Relaxed structures: In2PSb

The outermost plane of P on both faces of a (11-20) film of In2PSb was replaced by N or As. The film has 16 atoms in its cell. They relaxed, at the in-plane lattice that an earlier step gave it.

A (11-20) film of In2PSb, about 8 Å thick (on the ordered crystal's own axes), relaxed in PBE:
16
Lattice="7.5867 0 0 -2.1099 6.6008 0 0 0 19.0013" pbc="T T F"
P -1.055 3.3 6.333
Sb 3.793 0 6.608
In 1.279 1.812 6.861
In 4.198 4.789 6.861
In 5.615 1.808 8.219
In -0.138 4.792 8.219
P 0 0 8.578
Sb 2.738 3.3 9.195
Sb 3.793 0 9.806
P -1.055 3.3 10.423
In 0.917 1.492 10.783
In 4.56 5.109 10.783
In 5.253 1.488 12.14
In 0.224 5.113 12.14
Sb 2.738 3.3 12.393
P 0 0 12.668

A (11-20) film of In2PSb, about 8 Å thick (on the ordered crystal's own axes), relaxed in r2SCAN:
16
Lattice="7.5867 0 0 -2.1099 6.6008 0 0 0 19.0013" pbc="T T F"
Sb 3.793 0 6.406
P -1.055 3.3 6.562
In 1.148 1.662 6.784
In 4.329 4.938 6.784
In 5.408 1.663 8.231
In 0.069 4.938 8.231
P 0 0 8.522
Sb 2.738 3.3 8.655
Sb 3.793 0 10.347
P -1.055 3.3 10.479
In 1.123 1.638 10.77
In 4.353 4.963 10.77
In 5.384 1.638 12.217
In 0.093 4.963 12.217
P 0 0 12.439
Sb 2.738 3.3 12.595

A (11-20) film of In2PSb, about 8 Å thick (on the ordered crystal's own axes), with N for the outermost P, relaxed in PBE:
16
Lattice="7.5867 0 0 -2.1099 6.6008 0 0 0 19.3372" pbc="T T F"
In 0.57 1.939 6.22
In 4.907 4.662 6.22
N -1.055 3.3 7.012
Sb 3.793 0 8.072
Sb 2.738 3.3 8.362
P 0 0 8.639
In 5.695 2.023 8.567
In -0.218 4.578 8.567
P -1.055 3.3 10.698
In 0.836 1.277 10.77
In 4.64 5.324 10.77
Sb 3.793 0 10.975
Sb 2.738 3.3 11.266
N 0 0 12.325
In 5.961 1.362 13.117
In -0.485 5.239 13.117

A (11-20) film of In2PSb, about 8 Å thick (on the ordered crystal's own axes), with N for the outermost P, relaxed in r2SCAN:
16
Lattice="7.5867 0 0 -2.1099 6.6008 0 0 0 19.3372" pbc="T T F"
In 0.563 2.003 6.235
In 4.914 4.598 6.235
N -1.055 3.3 7.055
Sb 3.793 0 8.122
Sb 2.738 3.3 8.337
In 5.712 1.999 8.567
In -0.235 4.601 8.567
P 0 0 8.674
P -1.055 3.3 10.663
In 0.82 1.301 10.77
In 4.657 5.3 10.77
Sb 3.793 0 11
Sb 2.738 3.3 11.215
N 0 0 12.283
In 5.969 1.297 13.102
In -0.492 5.303 13.102

A (11-20) film of In2PSb, about 8 Å thick (on the ordered crystal's own axes), with As for the outermost P, relaxed in PBE:
16
Lattice="7.5867 0 0 -2.1099 6.6008 0 0 0 19.3372" pbc="T T F"
As -1.055 3.3 6.511
Sb 3.793 0 6.614
In 1.201 1.607 6.877
In 4.275 4.994 6.877
In 5.448 1.717 8.445
In 0.028 4.884 8.445
P 0 0 8.724
Sb 2.738 3.3 8.843
Sb 3.793 0 10.495
P -1.055 3.3 10.613
In 1.083 1.583 10.892
In 4.393 5.017 10.892
In 5.33 1.694 12.46
In 0.146 4.907 12.46
Sb 2.738 3.3 12.723
As 0 0 12.826

A (11-20) film of In2PSb, about 8 Å thick (on the ordered crystal's own axes), with As for the outermost P, relaxed in r2SCAN:
16
Lattice="7.5867 0 0 -2.1099 6.6008 0 0 0 19.3372" pbc="T T F"
Sb 3.793 0 6.583
As -1.055 3.3 6.601
In 1.199 1.617 6.944
In 4.278 4.984 6.944
In 5.408 1.672 8.425
In 0.069 4.928 8.425
P 0 0 8.705
Sb 2.738 3.3 8.822
Sb 3.793 0 10.515
P -1.055 3.3 10.632
In 1.124 1.628 10.912
In 4.353 4.973 10.912
In 5.333 1.684 12.393
In 0.144 4.917 12.393
As 0 0 12.737
Sb 2.738 3.3 12.754
